Relaxed structures: YSc4InN6

Biaxial strain was applied to YSc4InN6 in the (001) plane. Positive strain is tensile. Indices refer to the conventional cell of the ordered crystal (C2/m). The atoms and the rest of the lattice relaxed, so that the only stress is the imposed one.

YSc4InN6 (C2/m), +0.8% biaxial strain in the (001) plane, relaxed in r2SCAN (VASP):
{"group": "C2/m", "cell": {"a": 5.672, "b": 9.903, "c": 5.608, "beta": 109.49}, "sites": [["In", "2a", 0, 0, 0], ["N", "4i", 0.247, 0, 0.7499], ["N", "8j", 0.2477, 0.3229, 0.7495], ["Sc", "4g", 0, 0.3298, 0], ["Sc", "4h", 0, 0.1676, 0.5], ["Y", "2d", 0, 0.5, 0.5]]}

YSc4InN6 (C2/m), +0.8% biaxial strain in the (001) plane, relaxed in PBEsol (VASP):
{"group": "C2/m", "cell": {"a": 5.63, "b": 9.836, "c": 5.566, "beta": 109.52}, "sites": [["In", "2a", 0, 0, 0], ["N", "4i", 0.248, 0, 0.749], ["N", "8j", 0.2466, 0.3221, 0.7491], ["Sc", "4g", 0, 0.3299, 0], ["Sc", "4h", 0, 0.1677, 0.5], ["Y", "2d", 0, 0.5, 0.5]]}

YSc4InN6 (C2/m), +1.6% biaxial strain in the (001) plane, relaxed in r2SCAN (VASP):
{"group": "C2/m", "cell": {"a": 5.717, "b": 9.981, "c": 5.593, "beta": 109.67}, "sites": [["In", "2a", 0, 0, 0], ["N", "4i", 0.2467, 0, 0.7496], ["N", "8j", 0.2477, 0.3228, 0.7494], ["Sc", "4g", 0, 0.3293, 0], ["Sc", "4h", 0, 0.1675, 0.5], ["Y", "2d", 0, 0.5, 0.5]]}

YSc4InN6 (C2/m), +1.6% biaxial strain in the (001) plane, relaxed in PBEsol (VASP):
{"group": "C2/m", "cell": {"a": 5.675, "b": 9.914, "c": 5.55, "beta": 109.7}, "sites": [["In", "2a", 0, 0, 0], ["N", "4i", 0.2477, 0, 0.7486], ["N", "8j", 0.2466, 0.3221, 0.749], ["Sc", "4g", 0, 0.3294, 0], ["Sc", "4h", 0, 0.1676, 0.5], ["Y", "2d", 0, 0.5, 0.5]]}

YSc4InN6 (C2/m), +2.4% biaxial strain in the (001) plane, relaxed in r2SCAN (VASP):
{"group": "C2/m", "cell": {"a": 5.762, "b": 10.06, "c": 5.579, "beta": 109.84}, "sites": [["In", "2a", 0, 0, 0], ["N", "4i", 0.2463, 0, 0.7492], ["N", "8j", 0.2476, 0.3227, 0.7494], ["Sc", "4g", 0, 0.3287, 0], ["Sc", "4h", 0, 0.1673, 0.5], ["Y", "2d", 0, 0.5, 0.5]]}

YSc4InN6 (C2/m), +2.4% biaxial strain in the (001) plane, relaxed in PBEsol (VASP):
{"group": "C2/m", "cell": {"a": 5.719, "b": 9.992, "c": 5.534, "beta": 109.87}, "sites": [["In", "2a", 0, 0, 0], ["N", "4i", 0.2473, 0, 0.7482], ["N", "8j", 0.2465, 0.322, 0.749], ["Sc", "4g", 0, 0.3288, 0], ["Sc", "4h", 0, 0.1675, 0.5], ["Y", "2d", 0, 0.5, 0.5]]}

YSc4InN6 (C2/m), +2.4% biaxial strain in the (001) plane, other dimensions held, relaxed in r2SCAN (VASP):
{"group": "C2/m", "cell": {"a": 5.762, "b": 10.06, "c": 5.638, "beta": 109.74}, "sites": [["In", "2a", 0, 0, 0], ["N", "4i", 0.2465, 0, 0.7491], ["N", "8j", 0.2475, 0.3227, 0.7494], ["Sc", "4g", 0, 0.3288, 0], ["Sc", "4h", 0, 0.1675, 0.5], ["Y", "2d", 0, 0.5, 0.5]]}

YSc4InN6 (C2/m), +2.4% biaxial strain in the (001) plane, other dimensions held, relaxed in PBEsol (VASP):
{"group": "C2/m", "cell": {"a": 5.719, "b": 9.992, "c": 5.597, "beta": 109.77}, "sites": [["In", "2a", 0, 0, 0], ["N", "4i", 0.2475, 0, 0.7482], ["N", "8j", 0.2463, 0.322, 0.749], ["Sc", "4g", 0, 0.329, 0], ["Sc", "4h", 0, 0.1677, 0.5], ["Y", "2d", 0, 0.5, 0.5]]}
